Monoclinic TaRh from first principles

This crystal was modelled from NbRh (Pmma) by replacing Nb by Ta, then relaxing it anew from a structure of space group P21/m.

Method
The geometry is from r2SCAN (our DFT code, 500 eV cutoff) under symmetry constraints. Values from the hybrid HSE06 (our DFT code) and PBEsol (our DFT code) follow a separate relaxation.

Computing times, on virtual CPUs of a shared AMD EPYC server
Method | k-points | One run
r2SCAN (our DFT code) | 13×8×8 | 56 s on 1 CPU
r2SCAN (VASP) | 13×8×8 | not given
PBEsol (our DFT code) | 13×8×8 | 32 s on 1 CPU
r2SCAN-L (VASP) | 13×8×8 | not given
SCAN (VASP) | 13×8×8 | not given
HSE06 (our DFT code) | 12×8×8 | 47 s on 6 CPUs
PBEsol+DMFT (w2dynamics) | 14×10×8 | not given
One run is the wall time to compute the 4-atom cell from scratch, at fixed geometry with those k-points, plus any analysis of its bands, orbitals and charges, which differs between methods. DMFT's k-points and times are for primitive cells, which can have fewer atoms, and one run covers its bands and all the iterations of its loop.

The Fermi velocity is from interpolated bands, which at times puts it 10 to 20% too low. HSE06 tends to make a metal's bands too wide and its moments too large, so a GGA is often nearer to measurement. The density of states is a broadened average over interpolated bands, and can be 20% or more from the value at the Fermi level itself.

Structure
The crystal is monoclinic (P21/m). Its primitive cell in extended XYZ format, in Å:
4
Lattice="2.8309 0 -0.0469 0 4.5819 0 -0.5198 0 4.8832" pbc="T T T"
Ta 0.107 1.145 1.498
Ta 2.204 3.436 3.339
Rh 0.913 1.145 3.975
Rh 1.398 3.436 0.862

Properties
Property | r2SCAN | HSE06 | PBEsol
Formation energy (eV/atom) | −0.500 | −0.637 | −0.469
Volume per atom (Å³) | 15.81 | 15.72 | 15.54
Bulk modulus (GPa) | n/a | n/a | 250
Density of states at E_F (states/eV per atom) | 0.62 | 0.51 | 0.67
Shear modulus (GPa) | n/a | n/a | 85
Debye temperature from elasticity (K) | n/a | n/a | 317
Highest phonon at Γ (cm⁻¹) | n/a | n/a | 212
Mean Fermi velocity (10⁵ m/s) | 5.0 | 5.9 | 4.7

It has no band gap in r2SCAN, and the states at the Fermi level are mainly Ta d and Rh d. It has none in HSE06 either. The machine-learned potential PET-MAD-S 1.6 has no result, as it relaxes the crystal to another structure. Dynamical mean-field theory (PBEsol+DMFT in w2dynamics; U = 4.5 eV and J = 0.67 eV on Rh d) describes the paramagnet at 600 K. Such results depend on U and J. The paramagnet is a Fermi liquid. It has a mass enhancement of 1.0 and no large unscreened d moment.

Stability
At 0 K, PBEsol finds no imaginary vibration at the zone centre.